Relaxed structures: GeSi5N8

Hydrostatic pressure was applied to GeSi5N8. The atoms and the lattice relaxed at each pressure.

GeSi5N8 (R-3m), at 1.5 GPa, relaxed in PBE (VASP):
{"group": "R-3m", "cell": {"a": 5.551, "c": 13.665}, "sites": [["Ge", "3a", 0, 0, 0], ["N", "6c", 0, 0, 0.2438], ["N", "18h", 0.0138, 0.5069, 0.756], ["Si", "6c", 0, 0, 0.3765], ["Si", "9d", 0, 0.5, 0.5]]}

GeSi5N8 (R-3m), at 3 GPa, relaxed in PBE (VASP):
{"group": "R-3m", "cell": {"a": 5.542, "c": 13.641}, "sites": [["Ge", "3a", 0, 0, 0], ["N", "6c", 0, 0, 0.2438], ["N", "18h", 0.0137, 0.5068, 0.756], ["Si", "6c", 0, 0, 0.3765], ["Si", "9d", 0, 0.5, 0.5]]}

GeSi5N8 (R-3m), at 6 GPa, relaxed in PBE (VASP):
{"group": "R-3m", "cell": {"a": 5.523, "c": 13.596}, "sites": [["Ge", "3a", 0, 0, 0], ["N", "6c", 0, 0, 0.2439], ["N", "18h", 0.0135, 0.5068, 0.7559], ["Si", "6c", 0, 0, 0.3764], ["Si", "9d", 0, 0.5, 0.5]]}
